Tetragonal VRuN from first principles

This crystal was modelled from TaRuN (P4/nmm; itself made from TaMoN by substitution) by replacing Ta by V.

PBEsol: plane-wave DFT (VASP), gave the structure
PET-OMAD-S: machine-learned potential, relaxed for itself
LDA: plane-wave DFT (GPAW), relaxed for itself

Computing times, on virtual CPUs of a shared Intel Xeon server
Method | k-points | One run
PBEsol (VASP) | 13×13×5 | not given
LDA (GPAW) | 13×13×5 | 2.8 min on 2 CPUs
revTPSS (VASP) | 13×13×5 | not given
PET-OMAD-S | n/a | under 1 s on 1 CPU
One run is the wall time to compute the 6-atom cell from scratch, at fixed geometry with those k-points, plus any analysis of its bands, orbitals and charges, which differs between methods.

The thermal expansion is from quasi-harmonic theory to first order, for the perfect crystal. Against 85 measured crystals, PBEsol's mean coefficient was typically 8% off in insulators and 12% in metals, mostly too low, and one time in ten a quarter off or more. The phonons were computed in supercells, with k-meshes of their own and a smearing of 0.3 eV. The learned potential's expansion is only a rough guide: typically 10% off PBEsol's, and at times a third or more. A metal's electrons add a small part, which the learned potential leaves out. The heat capacity is that of harmonic phonons and any free electrons at the static lattice, with the work of expansion. Against 97 measured crystals, PBEsol's heat capacity was typically 1.5% off, and one time in ten 5% or more.

The crystal is tetragonal (P4/nmm). Its primitive cell in POSCAR format:
VRuN
1.0
2.818 0 0
0 2.818 0
0 0 7.7568
N Ru V
2 2 2
Direct
0 0.5 0.374
0.5 0 0.626
0.5 0 0.8841
0 0.5 0.1159
0 0.5 0.6453
0.5 0 0.3547

At 0 K, PBEsol finds no imaginary vibration at the zone centre.

Property | PBEsol | PET-OMAD-S | LDA
Formation energy (eV/atom) | −0.726 | −0.723 | −0.839
Volume per atom (Å³) | 10.27 | 10.21 | 10.04
Mean linear thermal expansion coefficient at 300 K (10⁻⁶/K) | 7.15 | 8.29 | n/a
Heat capacity at constant pressure at 300 K (J/(K·mol of atoms)) | 20.6 | 20.3 | n/a

It has no band gap in PBEsol, and the states at the Fermi level are mainly V d and Ru d.